Relaxed structures: Bi2Se2ClI

In Bi2Se2ClI, one Bi atom in 8 (6-fold site) was replaced by Mg, Ti or Ge. All runs used one cell of 24 atoms, in which the atoms and the lattice relaxed.

Bi2Se2ClI (P3m1), relaxed in vdW-DF3-opt1 (Quantum ESPRESSO):
{"group": "P3m1", "cell": {"a": 4.149, "c": 12.622}, "sites": [["Bi", "1a", 0, 0, 0.4746], ["Bi", "1b", "1/3", "2/3", 0.008], ["Cl", "1c", "2/3", "1/3", 0.1422], ["I", "1c", "2/3", "1/3", 0.6477], ["Se", "1a", 0, 0, 0.885], ["Se", "1b", "1/3", "2/3", 0.353]]}

Bi2Se2ClI (P3m1), relaxed in r2SCAN+D3(BJ)-ATM (our DFT code):
{"group": "P3m1", "cell": {"a": 4.168, "c": 12.954}, "sites": [["Bi", "1a", 0, 0, 0.0081], ["Bi", "1b", "1/3", "2/3", 0.4743], ["Cl", "1c", "2/3", "1/3", 0.1379], ["I", "1c", "2/3", "1/3", 0.6424], ["Se", "1a", 0, 0, 0.3576], ["Se", "1b", "1/3", "2/3", 0.8902]]}

Bi2Se2ClI (P3m1), relaxed in LDA (CP2K):
{"group": "P3m1", "cell": {"a": 4.116, "c": 12.312}, "sites": [["Bi", "1a", 0, 0, 0.9911], ["Bi", "1b", "1/3", "2/3", 0.5269], ["Cl", "1c", "2/3", "1/3", 0.8537], ["I", "1c", "2/3", "1/3", 0.3506], ["Se", "1a", 0, 0, 0.6508], ["Se", "1b", "1/3", "2/3", 0.1163]]}

Mg substituting for Bi (6-fold site) in Bi2Se2ClI (P3m1), 1 in 8, relaxed in r2SCAN+D3(BJ) (our DFT code):
{"group": "P3m1", "cell": {"a": 8.238, "c": 12.724}, "sites": [["Bi", "1c", "2/3", "1/3", 0.5247], ["Bi", "3d", 0.0061, 0.503, 0.9962], ["Bi", "3d", 0.1668, 0.3335, 0.525], ["Cl", "1b", "1/3", "2/3", 0.8571], ["Cl", "3d", 0.293, 0.1465, 0.8687], ["I", "1b", "1/3", "2/3", 0.3536], ["I", "3d", 0.3323, 0.1662, 0.3529], ["Mg", "1a", 0, 0, 0.9762], ["Se", "1a", 0, 0, 0.6453], ["Se", "1c", "2/3", "1/3", 0.1142], ["Se", "3d", 0.1629, 0.3258, 0.1059], ["Se", "3d", 0.5007, 0.0013, 0.6468]]}

Mg substituting for Bi (6-fold site) in Bi2Se2ClI (P3m1), 1 in 8, relaxed in rVV10 (our DFT code):
{"group": "P3m1", "cell": {"a": 8.381, "c": 12.546}, "sites": [["Bi", "1c", "2/3", "1/3", 0.5264], ["Bi", "3d", 0.0057, 0.5029, 0.9958], ["Bi", "3d", 0.1671, 0.3341, 0.5258], ["Cl", "1b", "1/3", "2/3", 0.8526], ["Cl", "3d", 0.2922, 0.1461, 0.8653], ["I", "1b", "1/3", "2/3", 0.348], ["I", "3d", 0.3322, 0.1661, 0.3481], ["Mg", "1a", 0, 0, 0.9742], ["Se", "1a", 0, 0, 0.6493], ["Se", "1c", "2/3", "1/3", 0.1177], ["Se", "3d", 0.1619, 0.3238, 0.109], ["Se", "3d", 0.5007, 0.0015, 0.6525]]}

Mg substituting for Bi (6-fold site) in Bi2Se2ClI (P3m1), 1 in 8, relaxed in vdW-DF3-opt1 (Quantum ESPRESSO):
{"group": "P3m1", "cell": {"a": 8.21, "c": 12.487}, "sites": [["Bi", "1c", "2/3", "1/3", 0.5245], ["Bi", "3d", 0.0054, 0.5027, 0.9959], ["Bi", "3d", 0.1669, 0.3338, 0.5246], ["Cl", "1b", "1/3", "2/3", 0.8533], ["Cl", "3d", 0.2938, 0.1469, 0.8658], ["I", "1b", "1/3", "2/3", 0.349], ["I", "3d", 0.3322, 0.1661, 0.3487], ["Mg", "1a", 0, 0, 0.9777], ["Se", "1a", 0, 0, 0.649], ["Se", "1c", "2/3", "1/3", 0.1181], ["Se", "3d", 0.1618, 0.3236, 0.1095], ["Se", "3d", 0.5007, 0.0013, 0.6509]]}

Mg substituting for Bi (6-fold site) in Bi2Se2ClI (P3m1), 1 in 8, relaxed in r2SCAN+D3(BJ)-ATM (our DFT code):
{"group": "P3m1", "cell": {"a": 8.249, "c": 12.791}, "sites": [["Bi", "1c", "2/3", "1/3", 0.5244], ["Bi", "3d", 0.0062, 0.5031, 0.9965], ["Bi", "3d", 0.1667, 0.3335, 0.5248], ["Cl", "1b", "1/3", "2/3", 0.858], ["Cl", "3d", 0.293, 0.1465, 0.8695], ["I", "1b", "1/3", "2/3", 0.3543], ["I", "3d", 0.3324, 0.1662, 0.3535], ["Mg", "1a", 0, 0, 0.976], ["Se", "1a", 0, 0, 0.6445], ["Se", "1c", "2/3", "1/3", 0.1138], ["Se", "3d", 0.163, 0.326, 0.1055], ["Se", "3d", 0.5006, 0.0012, 0.6457]]}

Mg substituting for Bi (6-fold site) in Bi2Se2ClI (P3m1), 1 in 8, relaxed in HSE06+D3(BJ) (VASP):
{"group": "P3m1", "cell": {"a": 8.098, "c": 12.357}, "sites": [["Bi", "1c", "2/3", "1/3", 0.5226], ["Bi", "3d", 0.0052, 0.5026, 0.9973], ["Bi", "3d", 0.1668, 0.3336, 0.5236], ["Cl", "1b", "1/3", "2/3", 0.854], ["Cl", "3d", 0.2932, 0.1466, 0.8664], ["I", "1b", "1/3", "2/3", 0.3487], ["I", "3d", 0.3314, 0.1657, 0.3472], ["Mg", "1a", 0, 0, 0.9793], ["Se", "1a", 0, 0, 0.6481], ["Se", "1c", "2/3", "1/3", 0.12], ["Se", "3d", 0.1622, 0.3244, 0.1109], ["Se", "3d", 0.5011, 0.0022, 0.6496]]}

Mg substituting for Bi (6-fold site) in Bi2Se2ClI (P3m1), 1 in 8, relaxed in LDA (CP2K):
{"group": "P3m1", "cell": {"a": 8.142, "c": 12.202}, "sites": [["Bi", "1c", "2/3", "1/3", 0.5267], ["Bi", "3d", 0.0046, 0.5023, 0.993], ["Bi", "3d", 0.1669, 0.3337, 0.5268], ["Cl", "1b", "1/3", "2/3", 0.8475], ["Cl", "3d", 0.2935, 0.1468, 0.8605], ["I", "1b", "1/3", "2/3", 0.3487], ["I", "3d", 0.3322, 0.1661, 0.3481], ["Mg", "1a", 0, 0, 0.9814], ["Se", "1a", 0, 0, 0.6537], ["Se", "1c", "2/3", "1/3", 0.1179], ["Se", "3d", 0.1633, 0.3266, 0.1104], ["Se", "3d", 0.5006, 0.0013, 0.655]]}

Ti substituting for Bi (6-fold site) in Bi2Se2ClI (P3m1), 1 in 8, spin-polarized, relaxed in r2SCAN+D3(BJ) (our DFT code):
{"group": "P3m1", "cell": {"a": 8.255, "c": 12.805}, "sites": [["Bi", "1c", "2/3", "1/3", 0.5261], ["Bi", "3d", 0.004, 0.502, 0.9932], ["Bi", "3d", 0.1671, 0.3342, 0.5251], ["Cl", "1b", "1/3", "2/3", 0.8589], ["Cl", "3d", 0.2775, 0.1387, 0.8731], ["I", "1b", "1/3", "2/3", 0.3534], ["I", "3d", 0.3324, 0.1662, 0.3551], ["Se", "1a", 0, 0, 0.642], ["Se", "1c", "2/3", "1/3", 0.1107], ["Se", "3d", 0.1582, 0.3164, 0.1012], ["Se", "3d", 0.5009, 0.0018, 0.6463], ["Ti", "1a", 0, 0, 0.9844]]}

Ti substituting for Bi (6-fold site) in Bi2Se2ClI (P3m1), 1 in 8, spin-polarized, relaxed in rVV10 (our DFT code):
{"group": "P3m1", "cell": {"a": 8.383, "c": 12.625}, "sites": [["Bi", "1c", "2/3", "1/3", 0.5272], ["Bi", "3d", 0.0037, 0.5018, 0.993], ["Bi", "3d", 0.1674, 0.3347, 0.5255], ["Cl", "1b", "1/3", "2/3", 0.8544], ["Cl", "3d", 0.2772, 0.1386, 0.8699], ["I", "1b", "1/3", "2/3", 0.3477], ["I", "3d", 0.3324, 0.1662, 0.3498], ["Se", "1a", 0, 0, 0.6457], ["Se", "1c", "2/3", "1/3", 0.1148], ["Se", "3d", 0.1567, 0.3133, 0.1047], ["Se", "3d", 0.5011, 0.0022, 0.6517], ["Ti", "1a", 0, 0, 0.984]]}

Ti substituting for Bi (6-fold site) in Bi2Se2ClI (P3m1), 1 in 8, spin-polarized, relaxed in r2SCAN+D3(BJ)-ATM (our DFT code):
{"group": "P3m1", "cell": {"a": 8.263, "c": 12.887}, "sites": [["Bi", "1c", "2/3", "1/3", 0.5257], ["Bi", "3d", 0.0042, 0.5021, 0.9934], ["Bi", "3d", 0.167, 0.3341, 0.525], ["Cl", "1b", "1/3", "2/3", 0.8597], ["Cl", "3d", 0.2773, 0.1387, 0.8739], ["I", "1b", "1/3", "2/3", 0.3545], ["I", "3d", 0.3324, 0.1662, 0.3558], ["Se", "1a", 0, 0, 0.6414], ["Se", "1c", "2/3", "1/3", 0.1101], ["Se", "3d", 0.1583, 0.3166, 0.1007], ["Se", "3d", 0.5009, 0.0017, 0.6452], ["Ti", "1a", 0, 0, 0.9844]]}

Ti substituting for Bi (6-fold site) in Bi2Se2ClI (P3m1), 1 in 8, spin-polarized, relaxed in HSE06+D3(BJ) (our DFT code):
{"group": "P3m1", "cell": {"a": 8.143, "c": 12.41}, "sites": [["Bi", "1c", "2/3", "1/3", 0.5254], ["Bi", "3d", 0.0034, 0.5017, 0.9939], ["Bi", "3d", 0.1673, 0.3347, 0.5244], ["Cl", "1b", "1/3", "2/3", 0.8561], ["Cl", "3d", 0.2787, 0.1394, 0.87], ["I", "1b", "1/3", "2/3", 0.3484], ["I", "3d", 0.332, 0.166, 0.3504], ["Se", "1a", 0, 0, 0.644], ["Se", "1c", "2/3", "1/3", 0.1162], ["Se", "3d", 0.1585, 0.3169, 0.1059], ["Se", "3d", 0.5012, 0.0024, 0.6496], ["Ti", "1a", 0, 0, 0.9847]]}

Ge substituting for Bi (6-fold site) in Bi2Se2ClI (P3m1), 1 in 8, spin-polarized, relaxed in r2SCAN+D3(BJ) (our DFT code):
{"group": "P3m1", "cell": {"a": 8.271, "c": 12.901}, "sites": [["Bi", "1c", "2/3", "1/3", 0.5255], ["Bi", "3d", 0.1667, 0.3335, 0.524], ["Bi", "3d", 0.504, 0.0081, 0.9863], ["Cl", "1b", "1/3", "2/3", 0.8603], ["Cl", "3d", 0.3449, 0.1725, 0.8632], ["Ge", "1a", 0, 0, 0.0289], ["I", "1b", "1/3", "2/3", 0.3508], ["I", "3d", 0.3342, 0.1671, 0.3553], ["Se", "1a", 0, 0, 0.6426], ["Se", "1c", "2/3", "1/3", 0.1097], ["Se", "3d", 0.001, 0.5005, 0.6428], ["Se", "3d", 0.1576, 0.3152, 0.1083]]}

Ge substituting for Bi (6-fold site) in Bi2Se2ClI (P3m1), 1 in 8, spin-polarized, relaxed in rVV10 (our DFT code):
{"group": "P3m1", "cell": {"a": 8.387, "c": 12.631}, "sites": [["Bi", "1c", "2/3", "1/3", 0.5269], ["Bi", "3d", 0.167, 0.334, 0.5259], ["Bi", "3d", 0.5017, 0.0035, 0.9868], ["Cl", "1b", "1/3", "2/3", 0.8534], ["Cl", "3d", 0.3208, 0.1604, 0.8603], ["Ge", "1a", 0, 0, 0.0166], ["I", "1b", "1/3", "2/3", 0.3432], ["I", "3d", 0.3338, 0.1669, 0.3498], ["Se", "1a", 0, 0, 0.6488], ["Se", "1c", "2/3", "1/3", 0.1132], ["Se", "3d", 0.1618, 0.3236, 0.1121], ["Se", "3d", 0.5001, 0.0002, 0.6503]]}

Ge substituting for Bi (6-fold site) in Bi2Se2ClI (P3m1), 1 in 8, spin-polarized, relaxed in r2SCAN+D3(BJ)-ATM (our DFT code):
{"group": "P3m1", "cell": {"a": 8.281, "c": 12.972}, "sites": [["Bi", "1c", "2/3", "1/3", 0.5252], ["Bi", "3d", 0.1667, 0.3335, 0.5238], ["Bi", "3d", 0.5041, 0.0083, 0.9866], ["Cl", "1b", "1/3", "2/3", 0.8612], ["Cl", "3d", 0.3463, 0.1732, 0.8639], ["Ge", "1a", 0, 0, 0.0289], ["I", "1b", "1/3", "2/3", 0.3518], ["I", "3d", 0.3342, 0.1671, 0.356], ["Se", "1a", 0, 0, 0.6416], ["Se", "1c", "2/3", "1/3", 0.1093], ["Se", "3d", 0.001, 0.5005, 0.6418], ["Se", "3d", 0.1573, 0.3146, 0.1077]]}

Ge substituting for Bi (6-fold site) in Bi2Se2ClI (P3m1), 1 in 8, spin-polarized, relaxed in HSE06+D3(BJ) (VASP):
{"group": "P3m1", "cell": {"a": 8.159, "c": 12.495}, "sites": [["Bi", "1c", "2/3", "1/3", 0.5252], ["Bi", "3d", 0.1668, 0.3335, 0.5231], ["Bi", "3d", 0.5036, 0.0072, 0.9864], ["Cl", "1b", "1/3", "2/3", 0.8567], ["Cl", "3d", 0.3391, 0.1695, 0.8608], ["Ge", "1a", 0, 0, 0.0309], ["I", "1b", "1/3", "2/3", 0.3453], ["I", "3d", 0.3348, 0.1674, 0.3509], ["Se", "1a", 0, 0, 0.6453], ["Se", "1c", "2/3", "1/3", 0.1136], ["Se", "3d", 0.0012, 0.5006, 0.6458], ["Se", "3d", 0.1592, 0.3183, 0.1132]]}

Ge substituting for Bi (6-fold site) in Bi2Se2ClI (P3m1), 1 in 8, spin-polarized, relaxed in LDA (CP2K):
{"group": "P3m1", "cell": {"a": 8.158, "c": 12.227}, "sites": [["Bi", "1c", "2/3", "1/3", 0.5271], ["Bi", "3d", 0.001, 0.5005, 0.9867], ["Bi", "3d", 0.1672, 0.3344, 0.5265], ["Cl", "1b", "1/3", "2/3", 0.848], ["Cl", "3d", 0.2849, 0.1424, 0.8633], ["Ge", "1a", 0, 0, 0.0031], ["I", "1b", "1/3", "2/3", 0.3444], ["I", "3d", 0.3327, 0.1664, 0.3488], ["Se", "1a", 0, 0, 0.6498], ["Se", "1c", "2/3", "1/3", 0.1132], ["Se", "3d", 0.164, 0.3279, 0.1111], ["Se", "3d", 0.5012, 0.0024, 0.6541]]}
